Relaxed structures: BaSrSbI

Films of BaSrSbI with (11-20) faces were cut to different thicknesses. Each has the bulk's composition, and bare surfaces. The in-plane lattice was held at the bulk's, and all atoms relaxed.

BaSrSbI (R3m), relaxed in PBEsol (GPAW):
{"group": "R3m", "cell": {"a": 4.898, "c": 23.801}, "sites": [["Ba", "3a", 0, 0, 0.0008], ["I", "3a", 0, 0, 0.7659], ["Sb", "3a", 0, 0, 0.2576], ["Sr", "3a", 0, 0, 0.5233]]}

The (11-20) surface of BaSrSbI (R3m), 4.9 Å film, relaxed in HSE06 (VASP):
8
Lattice="8.6023 0.0255 0 -2.8948 8.1059 0 0 0 15.4487" pbc="T T F"
Sb 1.203 1.795 6.478
I 3.901 6.178 6.484
Ba 7.179 3.895 6.633
Sr 0.895 8.071 7.044
Sr 2.342 4.018 8.405
Ba 5.732 7.948 8.816
I 5.349 2.125 8.965
Sb -0.244 5.848 8.971

The (11-20) surface of BaSrSbI (R3m), 4.9 Å film, relaxed in PBEsol (GPAW):
8
Lattice="8.4225 0.0049 0 -2.8534 7.99 0 0 0 15.4487" pbc="T T F"
Sb 1.167 1.766 6.485
I 3.828 6.059 6.48
Ba 6.979 3.843 6.615
Sr 0.882 7.937 7.023
Sr 2.309 3.942 8.425
Ba 5.552 7.838 8.833
I 5.255 2.064 8.969
Sb -0.26 5.761 8.964

The (11-20) surface of BaSrSbI (R3m), 4.9 Å film, relaxed in r2SCAN (VASP):
8
Lattice="8.593 0.0208 0 -2.8961 8.1096 0 0 0 15.4487" pbc="T T F"
Sb 1.201 1.797 6.486
I 3.901 6.167 6.471
Ba 7.15 3.901 6.617
Sr 0.901 8.072 7.03
Sr 2.349 4.017 8.418
Ba 5.702 7.955 8.832
I 5.349 2.112 8.977
Sb -0.247 5.852 8.962

The (11-20) surface of BaSrSbI (R3m), 4.9 Å film, relaxed in LDA (SIESTA):
8
Lattice="8.2585 -0.0173 0 -2.8189 7.8932 0 0 0 15.4487" pbc="T T F"
Sb 1.137 1.752 6.49
I 3.756 5.951 6.495
Ba 6.817 3.791 6.612
Sr 0.845 7.822 6.997
Sr 2.254 3.876 8.452
Ba 5.407 7.738 8.837
I 5.165 2.005 8.954
Sb -0.273 5.698 8.958

The (11-20) surface of BaSrSbI (R3m), 7.3 Å film, relaxed in HSE06 (VASP):
12
Lattice="8.6023 0.0255 0 -2.8948 8.1059 0 0 0 17.8974" pbc="T T F"
Sb 1.34 1.921 6.421
Ba -1.266 3.822 6.47
I 3.68 6.188 6.63
Sr 0.844 8.014 6.827
I 5.462 2.04 8.949
Sr 2.338 3.861 8.949
Sb -0.331 5.861 8.949
Ba 5.665 8.114 8.949
Sr 0.844 8.014 11.07
I 3.68 6.188 11.268
Ba -1.266 3.822 11.428
Sb 1.34 1.921 11.476

The (11-20) surface of BaSrSbI (R3m), 7.3 Å film, relaxed in PBEsol (GPAW):
12
Lattice="8.4225 0.0049 0 -2.8534 7.99 0 0 0 17.8974" pbc="T T F"
Sb 1.288 1.901 6.437
Ba -1.326 3.812 6.486
I 3.643 6.014 6.663
Sr 0.837 7.899 6.831
I 5.345 1.998 8.949
Sr 2.301 3.793 8.949
Sb -0.319 5.783 8.949
Ba 5.514 7.983 8.949
Sr 0.837 7.899 11.066
I 3.643 6.014 11.235
Ba -1.326 3.812 11.412
Sb 1.288 1.901 11.46

The (11-20) surface of BaSrSbI (R3m), 7.3 Å film, relaxed in r2SCAN (VASP):
12
Lattice="8.593 0.0208 0 -2.8961 8.1096 0 0 0 17.8974" pbc="T T F"
Sb 1.326 1.926 6.415
Ba -1.304 3.848 6.455
I 3.708 6.15 6.632
Sr 0.85 8.022 6.814
I 5.448 2.03 8.949
Sr 2.338 3.86 8.949
Sb -0.322 5.872 8.949
Ba 5.651 8.115 8.949
Sr 0.85 8.022 11.083
I 3.708 6.15 11.265
Ba -1.304 3.848 11.442
Sb 1.326 1.926 11.482

The (11-20) surface of BaSrSbI (R3m), 7.3 Å film, relaxed in LDA (SIESTA):
12
Lattice="8.2585 -0.0173 0 -2.8189 7.8932 0 0 0 17.8974" pbc="T T F"
Sb 1.255 1.877 6.458
Ba -1.332 3.774 6.499
I 3.593 5.888 6.693
Sr 0.8 7.803 6.851
Ba 8.183 -0.013 8.949
I 5.228 1.978 8.949
Sr 2.253 3.731 8.949
Sb -0.334 5.712 8.949
Sr 0.8 7.803 11.047
I 3.593 5.888 11.204
Sb 1.255 1.877 11.439
Ba -1.332 3.774 11.399

The (11-20) surface of BaSrSbI (R3m), 9.8 Å film, relaxed in HSE06 (VASP):
16
Lattice="8.6023 0.0255 0 -2.8948 8.1059 0 0 0 20.3461" pbc="T T F"
Sb 1.276 1.918 6.346
Ba -1.346 3.911 6.54
I 3.786 6.055 6.662
Sr 0.878 8.08 6.855
Sr 2.275 3.816 8.787
Ba 5.698 8.109 8.787
I 5.428 2.016 8.919
Sb -0.241 5.947 8.935
Sb 1.207 1.894 11.411
I 3.98 6.069 11.427
Ba 7.145 4.056 11.559
Sr 0.828 7.869 11.559
Sr 2.325 4.028 13.491
I 5.233 2.002 13.684
Ba -2.793 7.964 13.807
Sb -0.171 5.971 14

The (11-20) surface of BaSrSbI (R3m), 9.8 Å film, relaxed in PBEsol (GPAW):
16
Lattice="8.4225 0.0049 0 -2.8534 7.99 0 0 0 20.3461" pbc="T T F"
Sb 1.246 1.906 6.396
Ba 7.027 3.873 6.589
I 3.718 5.921 6.679
Sr 0.87 7.952 6.863
Sr 2.254 3.766 8.826
Ba 5.539 7.976 8.807
Sb -0.243 5.865 8.949
I 5.3 1.952 8.986
Sb 1.184 1.87 11.397
I 3.873 5.947 11.36
Ba 6.965 3.981 11.539
Sr 0.827 7.761 11.52
Sr 2.297 3.957 13.483
I 5.145 1.926 13.667
Ba 5.601 7.868 13.757
Sb -0.18 5.901 13.95

The (11-20) surface of BaSrSbI (R3m), 9.8 Å film, relaxed in r2SCAN (VASP):
16
Lattice="8.593 0.0208 0 -2.8961 8.1096 0 0 0 20.3461" pbc="T T F"
Sb 1.275 1.927 6.351
Ba -1.381 3.919 6.532
I 3.8 6.039 6.654
Sr 0.885 8.082 6.835
Sr 2.283 3.823 8.797
Ba 5.681 8.113 8.793
I 5.41 1.997 8.949
Sb -0.24 5.954 8.924
Sb 1.209 1.899 11.422
I 3.962 6.052 11.397
Sr 0.835 7.878 11.549
Ba 7.129 4.058 11.554
Sr 2.333 4.027 13.511
I 5.248 1.984 13.693
Ba -2.829 7.973 13.814
Sb -0.173 5.982 13.995

The (11-20) surface of BaSrSbI (R3m), 9.8 Å film, relaxed in LDA (SIESTA):
16
Lattice="8.2585 -0.0173 0 -2.8189 7.8932 0 0 0 20.3461" pbc="T T F"
Sb 1.224 1.89 6.437
Ba 6.856 3.792 6.636
I 3.653 5.814 6.711
Sr 0.836 7.855 6.889
Sr 2.217 3.714 8.849
Ba 5.395 7.87 8.819
I 5.182 1.905 9.046
Sb -0.254 5.794 8.964
I 3.772 5.852 11.3
Sb 1.155 1.847 11.382
Ba 6.804 3.923 11.527
Sr 0.808 7.66 11.497
Sr 2.246 3.909 13.457
I 5.062 1.867 13.635
Ba 5.446 7.739 13.71
Sb -0.186 5.837 13.91
